Relaxed structures: FeP2

Films of FeP2 with (010) faces were cut to different thicknesses. Each has the bulk's composition, and bare surfaces. The in-plane lattice was held at the bulk's, and all atoms relaxed.

The (010) surface of FeP2 (Pnnm), 8.4 Å film, relaxed in PBEsol (GPAW) (doubtful):
9
Lattice="4.9362 0 0 0 2.694 0 0 0 20.0715" pbc="T T F"
P 1.598 1.347 6.431
Fe 0.037 0 7.351
P 3.281 1.347 7.942
P 0.856 0 9.304
Fe 2.468 1.347 10.036
P 4.08 0 10.767
P 1.655 1.347 12.129
Fe 4.9 0 12.72
P 3.338 1.347 13.64

The (010) surface of FeP2 (Pnnm), 11.2 Å film, relaxed in PBEsol (GPAW) (doubtful):
12
Lattice="4.9362 0 0 0 2.694 0 0 0 22.8636" pbc="T T F"
P 1.607 1.347 6.433
Fe 0.041 0 7.34
P 3.287 1.347 7.947
P 0.851 0 9.296
Fe 2.467 1.347 10.04
P 4.087 0 10.77
P 1.619 1.347 12.094
Fe 4.935 0 12.824
P 3.319 1.347 13.568
P 0.819 0 14.917
Fe 2.51 1.347 15.523
P 4.075 0 16.431

The (010) surface of FeP2 (Pnnm), 14.0 Å film, relaxed in PBEsol (GPAW) (doubtful):
15
Lattice="4.9362 0 0 0 2.694 0 0 0 25.6558" pbc="T T F"
P 1.606 1.347 6.427
Fe 0.039 0 7.337
P 3.286 1.347 7.942
P 0.844 0 9.293
Fe 2.46 1.347 10.032
P 4.08 0 10.772
P 1.626 1.347 12.086
Fe 0 0 12.828
P 3.311 1.347 13.57
P 0.857 0 14.883
Fe 2.476 1.347 15.624
P 4.092 0 16.362
P 1.65 1.347 17.713
Fe 4.897 0 18.319
P 3.33 1.347 19.228

The (010) surface of FeP2 (Pnnm), 16.8 Å film, relaxed in PBEsol (GPAW) (doubtful):
18
Lattice="4.9362 0 0 0 2.694 0 0 0 28.448" pbc="T T F"
P 1.607 1.347 6.423
Fe 0.041 0 7.332
P 3.287 1.347 7.938
P 0.846 0 9.289
Fe 2.463 1.347 10.028
P 4.081 0 10.768
P 1.631 1.347 12.084
Fe 0.005 0 12.821
P 3.316 1.347 13.572
P 0.848 0 14.876
Fe 2.473 1.347 15.627
P 4.099 0 16.364
P 1.613 1.347 17.68
Fe 4.931 0 18.42
P 3.314 1.347 19.159
P 0.819 0 20.51
Fe 2.509 1.347 21.115
P 4.075 0 22.025
